Relaxed structures: Al4PAsSb2

One point defect at a time was put into Al4PAsSb2: Al vacancy; As vacancy; Sb vacancy (site 2 of 2). The perfect cell has 40 atoms. Its lattice was held, and the atoms relaxed.

Al4PAsSb2 (I-4), relaxed in r2SCAN+D3(BJ):
{"group": "I-4", "cell": {"a": 5.852, "c": 11.638}, "sites": [["Al", "8g", 0.2179, 0.2441, 0.1228], ["As", "2c", 0, 0.5, 0.25], ["P", "2a", 0, 0, 0], ["Sb", "2b", 0, 0, 0.5], ["Sb", "2d", 0, 0.5, 0.75]]}

A neutral Al vacancy in Al4PAsSb2 (I-4), 40-atom cell, relaxed in r2SCAN:
39
Lattice="-8.819 2.9397 5.8461 -2.9397 -8.819 5.8461 8.819 -2.9397 5.8461" pbc="T T T"
As -0.016 -3.014 2.923
Sb -2.93 0.001 2.942
Al 1.523 -4.266 4.426
Al -1.457 -1.673 4.392
Al 4.337 -1.65 4.364
P 3 -3.004 5.843
P -2.926 -2.925 5.831
P 8.793 -2.944 5.846
Sb -0.048 -5.893 5.873
Sb -5.885 0.076 5.887
Al 1.74 -1.524 7.244
Al -4.227 -7.359 7.281
Al -1.733 -4.399 7.324
Al 4.258 -4.423 7.302
Al -4.219 -1.49 7.256
Al -7.606 1.506 7.341
Al 1.524 -7.332 7.443
Sb -0.007 -2.91 8.723
As -2.886 0.05 8.667
As -2.942 -5.948 8.796
As 2.919 -5.85 8.831
Sb -5.841 -2.947 8.765
Sb -0.389 -8.746 9.102
Al 4.452 -7.175 10.25
Al -10.327 -4.632 10.249
Al -1.447 -1.266 10.227
Al -7.305 -7.136 10.271
Al -4.422 -4.637 10.26
Al 1.388 -4.568 10.326
Sb -2.631 -8.819 11.418
P 0.003 -5.923 11.649
Sb 2.914 -8.82 11.668
Sb -2.911 -2.962 11.685
P -5.946 -5.825 11.763
Al -4.484 -7.258 12.992
Al 1.281 -7.266 13.093
Al -1.214 -4.517 13.063
As 0.03 -8.809 14.599
Sb -2.902 -5.883 14.59

A neutral Al vacancy in Al4PAsSb2 (I-4), 40-atom cell, relaxed in PBEsol:
39
Lattice="-8.7992 2.9331 5.8301 -2.9331 -8.7992 5.8301 8.7992 -2.9331 5.8301" pbc="T T T"
As -0.007 -3.015 2.912
Sb -2.913 -0.002 2.933
Al 4.307 -1.611 4.331
Al 1.533 -4.26 4.414
Al -1.447 -1.677 4.391
P 2.998 -2.985 5.817
P -2.918 -2.927 5.825
P 8.769 -2.936 5.834
Sb -0.054 -5.879 5.856
Sb -5.884 0.079 5.881
Al -4.21 -1.487 7.238
Al 1.732 -1.517 7.217
Al -4.2 -7.327 7.271
Al -1.746 -4.409 7.321
Al 4.251 -4.408 7.274
Al -7.581 1.531 7.341
Al 1.53 -7.313 7.417
As -2.887 0.063 8.643
Sb -5.818 -2.959 8.744
Sb -0.018 -2.901 8.694
As -2.851 -6.017 8.834
As 2.91 -5.823 8.813
Sb -0.429 -8.641 9.11
Al 4.442 -7.155 10.224
Al -7.288 -7.124 10.242
Al -4.392 -4.657 10.219
Al -10.308 -4.629 10.218
Al -1.451 -1.255 10.201
Al 1.362 -4.558 10.306
Sb -2.625 -8.776 11.383
Sb 2.908 -8.8 11.642
P -0.049 -5.968 11.56
Sb -2.903 -2.964 11.649
P -5.933 -5.81 11.729
Al -4.472 -7.246 12.947
Al 1.27 -7.235 13.045
Al -1.2 -4.522 13.007
Sb -2.893 -5.866 14.546
As 0.034 -8.788 14.553

A neutral Al vacancy in Al4PAsSb2 (I-4), 40-atom cell, relaxed in r2SCAN+D3(BJ):
39
Lattice="-8.7785 2.9262 5.8189 -2.9262 -8.7785 5.8189 8.7785 -2.9262 5.8189" pbc="T T T"
As -0.014 -3.005 2.908
Sb -2.915 0 2.93
Al 4.318 -1.637 4.338
Al 1.518 -4.249 4.406
Al -1.446 -1.667 4.374
Sb -0.049 -5.866 5.847
P 2.988 -2.988 5.812
P -2.91 -2.913 5.807
P 8.752 -2.93 5.821
Sb -5.861 0.075 5.861
Al -4.199 -1.484 7.223
Al 1.732 -1.514 7.207
Al -4.203 -7.323 7.253
Al -1.727 -4.384 7.297
Al 4.237 -4.401 7.268
Al -7.569 1.503 7.311
Al 1.514 -7.299 7.414
As -2.872 0.054 8.623
Sb -5.813 -2.938 8.723
Sb -0.007 -2.894 8.68
As -2.911 -5.938 8.774
As 2.905 -5.82 8.792
Sb -0.396 -8.69 9.069
Al -7.272 -7.103 10.223
Al 4.433 -7.141 10.203
Al -10.28 -4.612 10.201
Al -4.401 -4.622 10.213
Al -1.443 -1.257 10.179
Al 1.375 -4.547 10.278
Sb -2.612 -8.768 11.358
Sb 2.902 -8.78 11.616
P -0.015 -5.911 11.575
Sb -2.898 -2.948 11.63
P -5.923 -5.797 11.712
Al -4.459 -7.226 12.925
Al 1.27 -7.229 13.026
Al -1.208 -4.5 12.995
As 0.031 -8.768 14.53
Sb -2.889 -5.855 14.521

A neutral As vacancy in Al4PAsSb2 (I-4), 40-atom cell, spin-polarized, relaxed in r2SCAN:
{"group": "I-4", "cell": {"a": 13.147, "c": 11.692}, "sites": [["Al", "8g", 0.0412, 0.6656, 0.8725], ["Al", "8g", 0.0471, 0.1377, 0.6236], ["Al", "8g", 0.0482, 0.6117, 0.3845], ["Al", "8g", 0.0578, 0.1614, 0.1231], ["Al", "8g", 0.2367, 0.7437, 0.6237], ["As", "8g", 0.0962, 0.8063, 0.7478], ["P", "2b", 0, 0, 0.5], ["P", "8g", 0.0986, 0.3002, 0.997], ["Sb", "2a", 0, 0, 0], ["Sb", "2d", 0, 0.5, 0.75], ["Sb", "8g", 0.0977, 0.7815, 0.2552], ["Sb", "8g", 0.1026, 0.3011, 0.5041]]}

A neutral As vacancy in Al4PAsSb2 (I-4), 40-atom cell, spin-polarized, relaxed in PBEsol:
{"group": "I-4", "cell": {"a": 13.117, "c": 11.66}, "sites": [["Al", "8g", 0.041, 0.6664, 0.8722], ["Al", "8g", 0.0463, 0.6045, 0.3847], ["Al", "8g", 0.0493, 0.1366, 0.6241], ["Al", "8g", 0.0566, 0.1623, 0.1233], ["Al", "8g", 0.2359, 0.7442, 0.6235], ["As", "8g", 0.0953, 0.8079, 0.7474], ["P", "2b", 0, 0, 0.5], ["P", "8g", 0.0987, 0.3007, 0.9971], ["Sb", "2a", 0, 0, 0], ["Sb", "2d", 0, 0.5, 0.75], ["Sb", "8g", 0.0975, 0.7768, 0.2568], ["Sb", "8g", 0.1023, 0.3012, 0.5044]]}

A neutral As vacancy in Al4PAsSb2 (I-4), 40-atom cell, spin-polarized, relaxed in r2SCAN+D3(BJ):
{"group": "I-4", "cell": {"a": 13.086, "c": 11.638}, "sites": [["Al", "8g", 0.0412, 0.6658, 0.8725], ["Al", "8g", 0.0476, 0.1376, 0.6236], ["Al", "8g", 0.0477, 0.61, 0.3835], ["Al", "8g", 0.0576, 0.1615, 0.1232], ["Al", "8g", 0.2362, 0.7438, 0.6234], ["As", "8g", 0.0959, 0.8066, 0.7477], ["P", "2b", 0, 0, 0.5], ["P", "8g", 0.0986, 0.3005, 0.9974], ["Sb", "2a", 0, 0, 0], ["Sb", "2d", 0, 0.5, 0.75], ["Sb", "8g", 0.0979, 0.7806, 0.2553], ["Sb", "8g", 0.1023, 0.3013, 0.5039]]}

A neutral Sb vacancy (site 2 of 2) in Al4PAsSb2 (I-4), 40-atom cell, spin-polarized, relaxed in r2SCAN:
{"group": "I-4", "cell": {"a": 13.147, "c": 11.692}, "sites": [["Al", "8g", 0.0383, 0.1401, 0.1259], ["Al", "8g", 0.0397, 0.661, 0.3787], ["Al", "8g", 0.0575, 0.1471, 0.5989], ["Al", "8g", 0.059, 0.6414, 0.8737], ["Al", "8g", 0.2356, 0.7454, 0.128], ["As", "2d", 0, 0.5, 0.75], ["As", "8g", 0.0975, 0.806, 0.26], ["P", "2a", 0, 0, 0], ["P", "8g", 0.1041, 0.3005, 0.4978], ["Sb", "2c", 0, 0.5, 0.25], ["Sb", "8g", 0.0968, 0.8038, 0.7412], ["Sb", "8g", 0.0988, 0.2988, 0.0005]]}

A neutral Sb vacancy (site 2 of 2) in Al4PAsSb2 (I-4), 40-atom cell, spin-polarized, relaxed in PBEsol:
{"group": "I-4", "cell": {"a": 13.117, "c": 11.66}, "sites": [["Al", "8g", 0.0383, 0.1397, 0.1265], ["Al", "8g", 0.0389, 0.6612, 0.3791], ["Al", "8g", 0.0564, 0.1436, 0.593], ["Al", "8g", 0.0597, 0.6418, 0.8732], ["Al", "8g", 0.2351, 0.7463, 0.1294], ["As", "2d", 0, 0.5, 0.75], ["As", "8g", 0.0972, 0.8077, 0.2623], ["P", "2a", 0, 0, 0], ["P", "8g", 0.1053, 0.2998, 0.4976], ["Sb", "2c", 0, 0.5, 0.25], ["Sb", "8g", 0.0956, 0.8044, 0.7392], ["Sb", "8g", 0.0984, 0.2988, 0.0007]]}

A neutral Sb vacancy (site 2 of 2) in Al4PAsSb2 (I-4), 40-atom cell, spin-polarized, relaxed in r2SCAN+D3(BJ):
{"group": "I-4", "cell": {"a": 13.086, "c": 11.638}, "sites": [["Al", "8g", 0.0383, 0.14, 0.1262], ["Al", "8g", 0.0394, 0.661, 0.3789], ["Al", "8g", 0.0569, 0.1453, 0.5964], ["Al", "8g", 0.0593, 0.6415, 0.8734], ["Al", "8g", 0.2353, 0.7459, 0.1287], ["As", "2d", 0, 0.5, 0.75], ["As", "8g", 0.0973, 0.8067, 0.2611], ["P", "2a", 0, 0, 0], ["P", "8g", 0.1046, 0.3001, 0.4978], ["Sb", "2c", 0, 0.5, 0.25], ["Sb", "8g", 0.0963, 0.8041, 0.7403], ["Sb", "8g", 0.0986, 0.2987, 0.0005]]}
